Relaxed structures: InGa3N4

A uniaxial stress strained InGa3N4 along [110]. Positive strain is tensile. Indices refer to the conventional cell of the ordered crystal (P-43m). The atoms and the rest of the lattice relaxed, so that the only stress is the imposed one.

InGa3N4 (P-43m), -1% uniaxial strain along [110], relaxed in r2SCAN (VASP):
{"group": "Cmm2", "cell": {"a": 6.484, "b": 6.545, "c": 4.659}, "sites": [["Ga", "2b", 0, 0.5, 0], ["Ga", "4c", 0.25, 0.25, 0.5006], ["In", "2a", 0, 0, 0.0018], ["N", "4d", 0.2359, 0.5, 0.7349], ["N", "4e", 0, 0.2647, 0.2636]]}

InGa3N4 (P-43m), -1% uniaxial strain along [110], relaxed in PBEsol (Quantum ESPRESSO):
{"group": "Cmm2", "cell": {"a": 6.466, "b": 6.528, "c": 4.647}, "sites": [["Ga", "2b", 0, 0.5, 0.0001], ["Ga", "4c", 0.25, 0.25, 0.5006], ["In", "2a", 0, 0, 0.0018], ["N", "4d", 0.2362, 0.5, 0.7352], ["N", "4e", 0, 0.2644, 0.2632]]}

InGa3N4 (P-43m), +1% uniaxial strain along [110], relaxed in r2SCAN (VASP):
{"group": "Cmm2", "cell": {"a": 6.554, "b": 6.615, "c": 4.602}, "sites": [["Ga", "2b", 0, 0.5, 0], ["Ga", "4c", 0.25, 0.25, 0.5006], ["In", "2a", 0, 0, 0.0017], ["N", "4d", 0.236, 0.5, 0.7348], ["N", "4e", 0, 0.2646, 0.2637]]}

InGa3N4 (P-43m), +1% uniaxial strain along [110], relaxed in PBEsol (Quantum ESPRESSO):
{"group": "Cmm2", "cell": {"a": 6.536, "b": 6.597, "c": 4.59}, "sites": [["Ga", "2b", 0, 0.5, 0.0001], ["Ga", "4c", 0.25, 0.25, 0.5006], ["In", "2a", 0, 0, 0.0017], ["N", "4d", 0.2363, 0.5, 0.7352], ["N", "4e", 0, 0.2642, 0.2633]]}

InGa3N4 (P-43m), +2% uniaxial strain along [110], relaxed in r2SCAN (VASP):
{"group": "Cmm2", "cell": {"a": 6.559, "b": 6.681, "c": 4.572}, "sites": [["Ga", "2b", 0, 0.5, 0.0001], ["Ga", "4c", 0.25, 0.25, 0.5012], ["In", "2a", 0, 0, 0.0034], ["N", "4d", 0.2363, 0.5, 0.734], ["N", "4e", 0, 0.2647, 0.263]]}

InGa3N4 (P-43m), +2% uniaxial strain along [110], relaxed in PBEsol (Quantum ESPRESSO):
{"group": "Cmm2", "cell": {"a": 6.541, "b": 6.662, "c": 4.56}, "sites": [["Ga", "2b", 0, 0.5, 0.0002], ["Ga", "4c", 0.25, 0.25, 0.5012], ["In", "2a", 0, 0, 0.0034], ["N", "4d", 0.2367, 0.5, 0.7344], ["N", "4e", 0, 0.2643, 0.2626]]}

InGa3N4 (P-43m), +2% uniaxial strain along [110], relaxed in LDA (GPAW):
{"group": "Cmm2", "cell": {"a": 6.537, "b": 6.658, "c": 4.554}, "sites": [["Ga", "2b", 0, 0.5, 0.0004], ["Ga", "4c", 0.25, 0.25, 0.5014], ["In", "2a", 0, 0, 0.0034], ["N", "4d", 0.2386, 0.5, 0.7362], ["N", "4e", 0, 0.2624, 0.2605]]}

InGa3N4 (P-43m), +2% uniaxial strain along [110], other dimensions held, relaxed in r2SCAN (VASP):
{"group": "Cmm2", "cell": {"a": 6.55, "b": 6.681, "c": 4.631}, "sites": [["Ga", "2b", 0, 0.5, 0.0001], ["Ga", "4c", 0.25, 0.25, 0.5011], ["In", "2a", 0, 0, 0.0035], ["N", "4d", 0.2364, 0.5, 0.7343], ["N", "4e", 0, 0.2647, 0.2628]]}

InGa3N4 (P-43m), +2% uniaxial strain along [110], other dimensions held, relaxed in PBEsol (Quantum ESPRESSO):
{"group": "Cmm2", "cell": {"a": 6.532, "b": 6.662, "c": 4.618}, "sites": [["Ga", "2b", 0, 0.5, 0.0002], ["Ga", "4c", 0.25, 0.25, 0.5012], ["In", "2a", 0, 0, 0.0035], ["N", "4d", 0.2367, 0.5, 0.7346], ["N", "4e", 0, 0.2643, 0.2624]]}
